Relaxed structures: In2TeSe

In In2TeSe, every In atom was replaced by Al or Ga. Each began in the structure of In2TeSe, and the atoms and the lattice relaxed within its symmetry.

In2TeSe (R3m), relaxed in PBE+D3 (SIESTA):
{"group": "R3m", "cell": {"a": 4.252, "c": 25.582}, "sites": [["In", "3a", 0, 0, 0.0039], ["In", "3a", 0, 0, 0.1133], ["Se", "3a", 0, 0, 0.8268], ["Te", "3a", 0, 0, 0.6137]]}

Al2TeSe (R3m), relaxed in PBE+D3 (SIESTA):
{"group": "R3m", "cell": {"a": 3.954, "c": 25.384}, "sites": [["Al", "3a", 0, 0, 0.0083], ["Al", "3a", 0, 0, 0.1091], ["Se", "3a", 0, 0, 0.8188], ["Te", "3a", 0, 0, 0.6215]]}

Ga2TeSe (R3m), relaxed in PBE+D3(BJ) (GPAW):
{"group": "R3m", "cell": {"a": 3.94, "c": 24.213}, "sites": [["Ga", "3a", 0, 0, 0.0079], ["Ga", "3a", 0, 0, 0.109], ["Se", "3a", 0, 0, 0.8216], ["Te", "3a", 0, 0, 0.6192]]}

Ga2TeSe (R3m), relaxed in PBE+D3 (SIESTA):
{"group": "R3m", "cell": {"a": 4.002, "c": 24.579}, "sites": [["Ga", "3a", 0, 0, 0.8917], ["Ga", "3a", 0, 0, 0.9915], ["Se", "3a", 0, 0, 0.1801], ["Te", "3a", 0, 0, 0.379]]}
